Relaxed structures: Ni3In

In Ni3In, a fraction x of the Ni atoms was replaced by Co. Every composition used one cell of 8 atoms with 6 of these sites, and the atoms and the lattice relaxed.

Ni3In (Pm-3m), spin-polarized, relaxed in PBEsol:
{"group": "Pm-3m", "cell": {"a": 3.683}, "sites": [["In", "1a", 0, 0, 0], ["Ni", "3c", 0, 0.5, 0.5]]}

Co3In (Pm-3m), spin-polarized, relaxed in PBEsol:
{"group": "Pm-3m", "cell": {"a": 3.689}, "sites": [["Co", "3c", 0, 0.5, 0.5], ["In", "1a", 0, 0, 0]]}
